Relaxed structures: CuInSe2

In CuInSe2, a fraction x of the In atoms was replaced by B. Every composition used one cell of 8 atoms with 2 of these sites, and the atoms and the lattice relaxed.

Cu2InBSe4 (I-4), relaxed in PBEsol+D3 (SIESTA):
{"group": "I-4", "cell": {"a": 5.471, "c": 10.821}, "sites": [["B", "2d", 0, 0.5, 0.75], ["Cu", "2a", 0, 0, 0], ["Cu", "2c", 0, 0.5, 0.25], ["In", "2b", 0, 0, 0.5], ["Se", "8g", 0.2063, 0.2591, 0.8574]]}
